Crystal record: Ba6As3P (Cm)

This crystal was derived from Sr3P2 (P-3m1) by replacing 75% of the P by As in an ordered pattern, then replacing Sr by Ba.

How was it computed?
GPAW relaxed the cell in PBEsol, with GPAW's PBE PAW data sets, plane waves to 500 eV, Gaussian smearing of 0.02 eV. That geometry also served for the hybrid HSE06 (VASP). A copy was also relaxed with the machine-learned potential PET-OMAD-S.

Computing times, on virtual CPUs of a shared Intel Xeon server
Method | k-points | One run
PBEsol (GPAW) | 6×6×6 | 3.2 min on 8 CPUs
r2SCAN (VASP) | 6×6×6 | not given
r2SCAN0 (VASP) | 3×3×3 | not given
HSE06 (VASP) | 3×3×3 | not given
PET-OMAD-S | n/a | under 1 s on 1 CPU
One run is the wall time to compute the 10-atom cell from scratch, at fixed geometry with those k-points, plus any analysis of its bands, orbitals and charges, which differs between methods. Semilocal runs correct the energies, forces and stresses of HSE06 (VASP) for a coarse k-mesh, and a single run's time leaves them out.

A machine-learned potential finds that this structure, once disturbed, distorts and gains at least 10 meV per atom. The formation energy's elemental references include orthorhombic P. The HSE06 k-mesh is coarse, which can put its gap about 0.05 eV off.

Where are the atoms?
The crystal is monoclinic (Cm). Its primitive cell in POSCAR format:
Ba6As3P
1.0
5.5167 0 0
2.7584 4.7775 6.876
-2.7584 -4.7756 6.8749
As P Ba
3 1 6
Direct
0.6662 0.7274 0.0598
0.667 0.2264 0.5604
0.3337 0.2736 0.9409
0.3329 0.7733 0.4392
0.0016 0.0016 0.0047
0.9987 0.5022 0.4997
0.6625 0.4872 0.8122
0.6708 0.9784 0.3201
0.3336 0.5167 0.1839
0.333 0.0131 0.679

What does the calculation predict?
Property | Method and value
Band gap (eV) | PBEsol gives 0.12, HSE06 gives 0.71
Formation energy (eV/atom) | PBEsol gives −1.037, PET-OMAD-S gives −1.039
Volume per atom (Å³) | PBEsol gives 36.23, PET-OMAD-S gives 36.02
Bulk modulus (GPa) | PET-OMAD-S gives 32
Harmonic-mean electron mass (m_e) | HSE06 gives 0.371

r2SCAN0 typically makes a semiconductor's gap 0.7 eV too wide. The hybrid r2SCAN0 in the program VASP disagrees on the band gap, giving 1.42 eV.

What is known of its stability?
At 0 K, PET-OMAD-S finds no imaginary vibration in a supercell of 80 atoms.